Crystal record: BaVO3 (P1)

The starting structure is Materials Project mp-19150.

Method
VASP relaxed the atoms and the lattice in PBE+U, with PBE PAW potentials (O, V_pv, Ba_sv_GW), a 520 eV cutoff, Gaussian smearing of 0.05 eV, U = 3.25 eV on V d and 5×5×2 k-points along the computed cell's own vectors. r2SCAN was run once at that geometry, with no U, from the same starting spins. The spins are collinear and spin–orbit coupling is left out, so no moment has an orbital part. An atom's moment is the part within a sphere round it, so the atoms' moments needn't add up to the cell's. In a test, such moments on V to Ni lay typically 0.2 to 0.4 μB from measured ordered moments. In a test, a search of spin orders like the one below ended with antiparallel spins for three in four known antiferromagnets, and with parallel ones for seven in eight ferromagnets.

Computing times, on virtual CPUs of a shared Intel Xeon server
Method | k-points | Work | Runs | Total CPU time
PBE+U (VASP) | 5×5×2 | 1 cell of 25 atoms, relaxed | 25 | 35 h
r2SCAN (VASP) | 5×5×2 | 1 cell of 25 atoms, fixed geometry | 1 | 2.6 h
A total includes any relaxation, mostly from another method's geometry, and further runs for band edges, spin states, other properties or references, whose cells and meshes can differ.

The PBE+U formation energy is against the pure elements, each relaxed by the same method but with no U on V. It includes the fitted corrections of Wang et al. (2021) that the Materials Project uses: −0.687 eV for each O and −1.700 eV for each V. In a test on known compounds, such values lay typically 0.05 eV per atom from measured enthalpies, and over 0.18 in one case of ten. It doesn't show whether the crystal is stable against other compounds.

Structure
The crystal is triclinic (P1). Its 25-atom cell in fractional coordinates:
a, b, c = 5.75, 5.765, 11.803 Å; α, β, γ = 90.49°, 90.18°, 119.99°
O 0.8552 0.1421 0.3946
O 0.848 0.6964 0.4007
O 0.3075 0.1505 0.401
O 0.7117 0.8516 0.6028
O 0.1498 0.2985 0.5975
O 0.1578 0.845 0.5974
O 0.8285 0.1665 0.8038
O 0.8278 0.6646 0.8028
O 0.3185 0.1597 0.7962
O 0.6503 0.8322 0.1947
O 0.4962 0.0012 0.0011
O 0.0148 0.5152 0.0081
O 0.1634 0.3351 0.1967
O 0.1549 0.8396 0.2023
O 0.4969 0.5039 0
V 0.02 0.9951 0.5
V 0.662 0.3333 0.9039
V 0.3305 0.664 0.0897
V 0.994 0.0009 0.2769
V 0.9955 0.9994 0.7225
Ba 0.6768 0.3334 0.5943
Ba 0.339 0.6608 0.402
Ba 0.6616 0.3321 0.2043
Ba 0.3325 0.6672 0.793
Ba 0.9946 0.0012 0.9996

Spin moments in μB, in the same order of atoms:
PBE+U: −0.02 0.00 0.00 −0.02 0.00 0.00 −0.01 0.00 −0.05 −0.01 0.00 −0.05 0.01 −0.05 −0.02 0.03 1.81 1.08 0.99 1.03 0.00 0.00 0.00 0.00 0.00
r2SCAN: −0.02 0.00 0.00 −0.02 0.00 0.00 −0.01 −0.01 −0.05 −0.02 0.00 −0.06 0.01 −0.06 −0.03 0.18 1.68 1.13 0.93 0.99 0.00 0.00 0.00 0.00 0.00

Results
Net spin moment of the 25-atom cell: PBE+U gives 5.00 μB, r2SCAN gives 5.00 μB
Formation energy: PBE+U gives −2.884 eV/atom
Volume: PBE+U gives 13.55 Å³ per atom

In PBE+U the state given has parallel spins, and a gap at the computed k-points. Its spins started with sizes of 3 μB on V. The crystal was first relaxed from a start with parallel spins, and two other patterns of signs were then tried at that geometry. The first state was taken further. The nearest other had antiparallel spins that cancel, and lay 51 meV per atom of V above it. An order that wasn't tried may lie lower. While the symmetry was kept, the lowest of these states had partly filled d levels and no gap. So it was relaxed again with no symmetry, which lets the d orbitals fill otherwise. That lowered it by 22 meV per atom, and gave the structure and values here. The orders weren't compared again. Any distortions of under 0.02 Å were then averaged out. The crystal started in the space group P-3m1 and ended in P1. That change may belong to this one state at 0 K, and need not be seen in a sample.